Relaxed structures: Pd5In2Ge

In Pd5In2Ge, one In atom in 8 was replaced by Si or Zn. All runs used one cell of 32 atoms, in which the atoms and the lattice relaxed.

Pd5In2Ge (Pbam), relaxed in r2SCAN:
{"group": "Pbam", "cell": {"a": 5.641, "b": 10.866, "c": 4.225}, "sites": [["Ge", "2c", 0, 0.5, 0], ["In", "4h", 0.1475, 0.8496, 0.5], ["Pd", "2a", 0, 0, 0], ["Pd", "4g", 0.0787, 0.273, 0], ["Pd", "4h", 0.1774, 0.5939, 0.5]]}

Pd5In2Ge (Pbam), relaxed in PBEsol:
{"group": "Pbam", "cell": {"a": 5.581, "b": 10.803, "c": 4.202}, "sites": [["Ge", "2c", 0, 0.5, 0], ["In", "4h", 0.1512, 0.8503, 0.5], ["Pd", "2a", 0, 0, 0], ["Pd", "4g", 0.076, 0.2713, 0], ["Pd", "4h", 0.1775, 0.5947, 0.5]]}

Pd5In2Ge (Pbam), relaxed in HSE06:
{"group": "Pbam", "cell": {"a": 5.656, "b": 10.857, "c": 4.219}, "sites": [["Ge", "2c", 0, 0.5, 0], ["In", "4h", 0.1457, 0.8488, 0.5], ["Pd", "2a", 0, 0, 0], ["Pd", "4g", 0.0791, 0.2749, 0], ["Pd", "4h", 0.1781, 0.5927, 0.5]]}

Si substituting for In in Pd5In2Ge (Pbam), 1 in 8, relaxed in r2SCAN:
32
Lattice="-5.7161 -0.0929 -4.1408 5.7161 0.0929 -4.1408 -0.1827 -10.8535 0" pbc="T T T"
Pd 1.809 -9.692 -6.211
In -0.93 -9.258 -6.211
In 1.88 -6.967 -6.211
Pd -1.161 -6.495 -6.211
Pd 0.874 -4.369 -6.211
In -2.294 -3.75 -6.211
Si 0.53 -1.84 -6.211
Pd -1.776 -1.047 -6.211
Pd 2.199 -2.307 -4.439
Pd 0.305 -0.135 -4.325
Ge 2.745 -10.787 -4.156
Pd -2.951 -5.417 -4.152
Ge -0.234 -5.436 -4.159
Pd -0.578 -2.917 -4.21
Ge -2.971 -10.88 -4.126
Pd -2.503 -8.391 -4.144
Pd 3.213 -8.298 -4.137
Pd -5.377 -8.019 -4.148
Pd 0.339 -7.926 -4.134
Pd 2.765 -5.325 -4.129
Ge 5.482 -5.343 -4.123
Pd 5.139 -2.824 -4.072
Pd -5.411 -0.228 -3.957
Pd -3.517 -2.4 -3.843
Pd 1.725 -9.793 -2.07
In -0.92 -9.315 -2.07
In 1.887 -7.005 -2.07
Pd -1.163 -6.534 -2.07
Pd 0.798 -4.44 -2.07
In -2.059 -3.844 -2.07
In 0.915 -1.668 -2.07
Pd -1.683 -1.007 -2.07

Si substituting for In in Pd5In2Ge (Pbam), 1 in 8, relaxed in PBEsol:
32
Lattice="-5.6317 -0.0919 -4.1351 5.6317 0.0919 -4.1351 -0.1795 -10.775 0" pbc="T T T"
Pd 1.766 -9.662 -6.203
In -0.948 -9.191 -6.203
In 1.822 -6.928 -6.203
Pd -1.15 -6.433 -6.203
Pd 0.856 -4.306 -6.203
In -2.219 -3.756 -6.203
Si 0.575 -1.784 -6.203
Pd -1.742 -1.067 -6.203
Pd 2.189 -2.296 -4.41
Pd 0.273 -0.12 -4.295
Ge 2.745 -10.706 -4.151
Ge -0.2 -5.399 -4.15
Pd -0.555 -2.884 -4.196
Ge -2.887 -10.798 -4.119
Pd -2.486 -8.312 -4.129
Pd 3.146 -8.22 -4.141
Pd -5.315 -7.984 -4.14
Pd 0.317 -7.892 -4.131
Pd -2.959 -5.381 -4.142
Pd 2.672 -5.289 -4.128
Ge 5.432 -5.307 -4.12
Pd 5.076 -2.792 -4.075
Pd -5.359 -0.212 -3.975
Pd -3.442 -2.388 -3.86
Pd 1.716 -9.727 -2.068
In -0.923 -9.249 -2.068
In 1.833 -6.957 -2.068
Pd -1.15 -6.478 -2.068
Pd 0.791 -4.381 -2.068
In -2.025 -3.829 -2.068
In 0.935 -1.64 -2.068
Pd -1.654 -1.03 -2.068

Si substituting for In in Pd5In2Ge (Pbam), 1 in 8, relaxed in HSE06:
32
Lattice="-5.713 -0.0857 -4.1453 5.713 0.0857 -4.1453 -0.1694 -10.8298 0" pbc="T T T"
Pd 1.813 -9.721 -6.218
In -0.908 -9.224 -6.218
In 1.895 -6.975 -6.218
Pd -1.152 -6.461 -6.218
Pd 0.878 -4.367 -6.218
In -2.282 -3.746 -6.218
Si 0.541 -1.815 -6.218
Pd -1.763 -1.043 -6.218
Pd 2.193 -2.291 -4.455
Pd 0.28 -0.12 -4.31
Ge 2.76 -10.777 -4.154
Pd -5.361 -7.966 -4.152
Pd -2.955 -5.408 -4.154
Ge -0.226 -5.42 -4.162
Pd -0.575 -2.922 -4.219
Ge -2.953 -10.862 -4.137
Pd -2.489 -8.398 -4.144
Pd 3.224 -8.312 -4.146
Pd 0.352 -7.88 -4.138
Pd 2.758 -5.322 -4.137
Ge 5.487 -5.334 -4.129
Pd 5.138 -2.836 -4.071
Pd -5.433 -0.206 -3.98
Pd -3.52 -2.377 -3.836
Pd 1.742 -9.792 -2.073
In -0.897 -9.277 -2.073
In 1.908 -7.003 -2.073
Pd -1.161 -6.498 -2.073
Pd 0.809 -4.435 -2.073
In -2.057 -3.824 -2.073
In 0.918 -1.672 -2.073
Pd -1.677 -0.993 -2.073

Zn substituting for In in Pd5In2Ge (Pbam), 1 in 8, relaxed in r2SCAN:
32
Lattice="-5.6257 -0.027 -4.1972 5.6257 0.027 -4.1972 -0.0526 -10.8217 0" pbc="T T T"
Ge -0.035 -5.394 -8.383
Pd 1.775 -9.823 -6.296
In -0.87 -9.218 -6.296
In 1.928 -7.024 -6.296
Pd -1.036 -6.416 -6.296
Pd 0.961 -4.308 -6.296
In -2.047 -3.777 -6.296
Zn 0.797 -1.625 -6.296
Pd -1.747 -1.053 -6.296
Pd 2.3 -2.427 -4.269
Pd -2.406 -8.38 -4.185
Pd 3.22 -8.353 -4.209
Pd -5.223 -7.907 -4.196
Pd 0.402 -7.88 -4.198
Pd -2.889 -5.413 -4.197
Ge -0.035 -5.394 -4.208
Pd 2.737 -5.386 -4.198
Pd -0.48 -2.909 -4.237
Pd 5.146 -2.882 -4.158
Pd -5.532 -0.071 -4.164
Ge -2.795 -0.035 -4.19
Pd 0.093 -0.044 -4.23
Ge 2.83 -0.008 -4.204
Pd -3.325 -2.454 -4.125
Pd 1.804 -9.8 -2.099
In -0.852 -9.239 -2.099
In 1.942 -7.028 -2.099
Pd -1.042 -6.442 -2.099
Pd 0.933 -4.372 -2.099
In -1.99 -3.798 -2.099
In 0.856 -1.627 -2.099
Pd -1.78 -1.043 -2.099

Zn substituting for In in Pd5In2Ge (Pbam), 1 in 8, relaxed in PBEsol:
32
Lattice="-5.5629 -0.0255 -4.1803 5.5629 0.0255 -4.1803 -0.0494 -10.7531 0" pbc="T T T"
Ge -0.035 -5.36 -8.35
Pd 1.756 -9.759 -6.27
In -0.878 -9.164 -6.27
In 1.888 -6.973 -6.27
Pd -1.023 -6.384 -6.27
Pd 0.951 -4.274 -6.27
In -2.002 -3.762 -6.27
Zn 0.824 -1.599 -6.27
Pd -1.722 -1.056 -6.27
Pd -2.391 -8.307 -4.168
Pd 3.172 -8.281 -4.192
Pd -5.176 -7.875 -4.18
Pd 0.387 -7.849 -4.181
Pd -2.849 -5.377 -4.179
Ge -0.035 -5.36 -4.191
Pd 2.714 -5.352 -4.181
Pd -0.462 -2.873 -4.219
Pd 2.289 -2.43 -4.245
Ge -2.757 -0.034 -4.175
Pd 0.079 -0.041 -4.211
Ge 2.806 -0.008 -4.186
Pd 5.1 -2.847 -4.142
Pd -3.274 -2.456 -4.115
Pd -5.484 -0.066 -4.15
Pd 1.785 -9.734 -2.09
In -0.862 -9.186 -2.09
In 1.901 -6.978 -2.09
Pd -1.028 -6.409 -2.09
Pd 0.925 -4.338 -2.09
In -1.95 -3.78 -2.09
In 0.864 -1.608 -2.09
Pd -1.768 -1.048 -2.09

Zn substituting for In in Pd5In2Ge (Pbam), 1 in 8, relaxed in HSE06:
32
Lattice="-5.6416 -0.0177 -4.1901 5.6416 0.0177 -4.1901 -0.0349 -10.8222 0" pbc="T T T"
Ge -0.015 -5.393 -8.371
Pd 1.786 -9.842 -6.285
In -0.852 -9.208 -6.285
In 1.957 -7.039 -6.285
Pd -1.031 -6.4 -6.285
Pd 0.979 -4.328 -6.285
In -2.039 -3.77 -6.285
Zn 0.803 -1.623 -6.285
Pd -1.758 -1.04 -6.285
Pd -2.401 -8.399 -4.18
Pd 3.24 -8.381 -4.2
Pd -5.225 -7.875 -4.189
Pd 0.416 -7.858 -4.192
Pd -2.886 -5.413 -4.189
Ge -0.015 -5.393 -4.199
Pd 2.755 -5.395 -4.191
Pd -0.47 -2.93 -4.223
Pd 5.172 -2.912 -4.157
Pd 2.322 -2.423 -4.249
Pd -5.574 -0.05 -4.167
Ge -2.809 -0.033 -4.183
Pd 0.068 -0.032 -4.213
Ge 2.832 -0.016 -4.197
Pd -3.32 -2.441 -4.131
Pd 1.813 -9.818 -2.095
In -0.837 -9.222 -2.095
In 1.969 -7.041 -2.095
Pd -1.035 -6.422 -2.095
Pd 0.96 -4.382 -2.095
In -1.996 -3.788 -2.095
In 0.848 -1.632 -2.095
Pd -1.786 -1.029 -2.095
